Relaxed structures: ScZn3InO6

In ScZn3InO6, one In atom in 4 was replaced by Zr or Cd. All runs used one cell of 44 atoms, in which the atoms and the lattice relaxed.

Zr substituting for In in ScZn3InO6 (R3m), 1 in 4, relaxed in r2SCAN:
{"group": "R3m", "cell": {"a": 6.739, "c": 41.874}, "sites": [["In", "9b", 0, 0.5, 0.0003], ["O", "3a", 0, 0, 0.0867], ["O", "3a", 0, 0, 0.1881], ["O", "3a", 0, 0, 0.3099], ["O", "3a", 0, 0, 0.6911], ["O", "3a", 0, 0, 0.8033], ["O", "3a", 0, 0, 0.915], ["O", "9b", 0.0001, 0.5, 0.0858], ["O", "9b", 0.0007, 0.5004, 0.1877], ["O", "9b", 0.0143, 0.5072, 0.6922], ["O", "9b", 0.1667, 0.3335, 0.2492], ["O", "9b", 0.1668, 0.3335, 0.1367], ["O", "9b", 0.1736, 0.3472, 0.6421], ["Sc", "3a", 0, 0, 0.1375], ["Sc", "9b", 0.0001, 0.5, 0.1369], ["Zn", "3a", 0, 0, 0.2619], ["Zn", "3a", 0, 0, 0.7385], ["Zn", "3a", 0, 0, 0.868], ["Zn", "9b", 0.0014, 0.5007, 0.7394], ["Zn", "9b", 0.1669, 0.3337, 0.2019], ["Zn", "9b", 0.1672, 0.3344, 0.5943], ["Zr", "3a", 0, 0, 0.0001]]}

Zr substituting for In in ScZn3InO6 (R3m), 1 in 4, relaxed in PBEsol:
{"group": "R3m", "cell": {"a": 6.72, "c": 41.864}, "sites": [["In", "9b", 0.1667, 0.3333, 0.3337], ["O", "3a", 0, 0, 0.0869], ["O", "3a", 0, 0, 0.188], ["O", "3a", 0, 0, 0.3099], ["O", "3a", 0, 0, 0.6912], ["O", "3a", 0, 0, 0.8032], ["O", "3a", 0, 0, 0.9149], ["O", "9b", 0.0001, 0.5, 0.0859], ["O", "9b", 0.0007, 0.5004, 0.1875], ["O", "9b", 0.0153, 0.5077, 0.6924], ["O", "9b", 0.1667, 0.3334, 0.2492], ["O", "9b", 0.1668, 0.3335, 0.1367], ["O", "9b", 0.174, 0.348, 0.642], ["Sc", "3a", 0, 0, 0.1375], ["Sc", "9b", 0.0001, 0.5, 0.1369], ["Zn", "3a", 0, 0, 0.2619], ["Zn", "3a", 0, 0, 0.7387], ["Zn", "3a", 0, 0, 0.8679], ["Zn", "9b", 0.0016, 0.5008, 0.7395], ["Zn", "9b", 0.1669, 0.3338, 0.2019], ["Zn", "9b", 0.1673, 0.3345, 0.5943], ["Zr", "3a", 0, 0, 0.0001]]}

Cd substituting for In in ScZn3InO6 (R3m), 1 in 4, spin-polarized, relaxed in r2SCAN:
{"group": "R3m", "cell": {"a": 6.721, "c": 41.973}, "sites": [["Cd", "3a", 0, 0, 0.0002], ["In", "9b", 0.0003, 0.5001, 0.0002], ["O", "3a", 0, 0, 0.0864], ["O", "3a", 0, 0, 0.1878], ["O", "3a", 0, 0, 0.3082], ["O", "3a", 0, 0, 0.6925], ["O", "3a", 0, 0, 0.8043], ["O", "3a", 0, 0, 0.9153], ["O", "9b", 0, 0.5, 0.9151], ["O", "9b", 0.0001, 0.5001, 0.8041], ["O", "9b", 0.0118, 0.5059, 0.3081], ["O", "9b", 0.1667, 0.3335, 0.5212], ["O", "9b", 0.1668, 0.3335, 0.42], ["O", "9b", 0.1725, 0.3451, 0.0259], ["Sc", "3a", 0, 0, 0.1369], ["Sc", "9b", 0.1667, 0.3334, 0.4702], ["Zn", "3a", 0, 0, 0.2618], ["Zn", "3a", 0, 0, 0.7385], ["Zn", "3a", 0, 0, 0.8683], ["Zn", "9b", 0, 0.5, 0.8682], ["Zn", "9b", 0.0004, 0.5002, 0.2618], ["Zn", "9b", 0.1668, 0.3337, 0.0718]]}

Cd substituting for In in ScZn3InO6 (R3m), 1 in 4, spin-polarized, relaxed in PBEsol:
{"group": "R3m", "cell": {"a": 6.704, "c": 41.962}, "sites": [["Cd", "3a", 0, 0, 0.9997], ["In", "9b", 0.1668, 0.3335, 0.3331], ["O", "3a", 0, 0, 0.0848], ["O", "3a", 0, 0, 0.1957], ["O", "3a", 0, 0, 0.3074], ["O", "3a", 0, 0, 0.6919], ["O", "3a", 0, 0, 0.8124], ["O", "3a", 0, 0, 0.9135], ["O", "9b", 0.0001, 0.5001, 0.8122], ["O", "9b", 0.0001, 0.5001, 0.9132], ["O", "9b", 0.0107, 0.5054, 0.3074], ["O", "9b", 0.1667, 0.3333, 0.4183], ["O", "9b", 0.1667, 0.3334, 0.5292], ["O", "9b", 0.172, 0.3441, 0.0253], ["Sc", "3a", 0, 0, 0.8632], ["Sc", "9b", 0.0001, 0.5, 0.8632], ["Zn", "3a", 0, 0, 0.1318], ["Zn", "3a", 0, 0, 0.2614], ["Zn", "3a", 0, 0, 0.7382], ["Zn", "9b", 0, 0.5, 0.1318], ["Zn", "9b", 0.0003, 0.5001, 0.2615], ["Zn", "9b", 0.1668, 0.3337, 0.0715]]}
